Computed properties of HgZnNCl (P3m1)

HgZnNCl was built from CdZnNCl (P3m1; itself made from CdSe by substitution) by replacing Cd by Hg.

Method
VASP relaxed the cell in PBE+D3(BJ), with PBE PAW potentials (N, Cl, Zn, Hg), a 520 eV cutoff, Gaussian smearing of 0.02 eV. A copy was also relaxed with the machine-learned potential PET-OMat-S+D3(BJ) and LDA (Quantum ESPRESSO).

Computing times, on virtual CPUs of a shared server
Method | k-points | One run
PBE+D3(BJ) (VASP) | 9×9×5 | not given
LDA (Quantum ESPRESSO) | 9×9×5 | 3.1 min on 1 CPU
r2SCAN+D3(BJ) (GPAW) | 9×9×5 | not given
PBE0 (PySCF) | 5×5×3 | not given
PET-OMat-S+D3(BJ) | n/a | under 1 s on 1 CPU
One run is the wall time to compute the 4-atom cell from scratch, at fixed geometry with those k-points, plus any analysis of its bands, orbitals and charges, which differs between methods.

A machine-learned potential finds that this structure, once disturbed, distorts and gains at least 89 meV per atom.

Structure
The crystal is trigonal, P3m1 (No. 156), with a = 3.810 Å, c = 6.731 Å. Its sites are N 1a (0, 0, 0.361); Cl 1b (1/3, 2/3, 0.895); Zn 1a (0, 0, 0.079); Hg 1b (1/3, 2/3, 0.417). Zn has 3 Cl at 2.52 and 1 N at 1.90 Å; Hg has 3 N at 2.23 Å.

Properties
Property | Method and value
Formation energy (eV/atom) | PBE+D3(BJ) gives 0.135, PET-OMat-S+D3(BJ) gives 0.057, LDA gives −0.001
Volume per atom (Å³) | PBE+D3(BJ) gives 21.15, PET-OMat-S+D3(BJ) gives 21.00, LDA gives 19.50
Highest TO phonon at Γ (cm⁻¹) | PBE+D3(BJ) gives 562, PET-OMat-S+D3(BJ) gives 558

It has no band gap in PBE+D3(BJ).

Stability
At 0 K, PET-OMat-S+D3(BJ) finds it unstable against strain. In PBE+D3(BJ) it is unstable against its elements.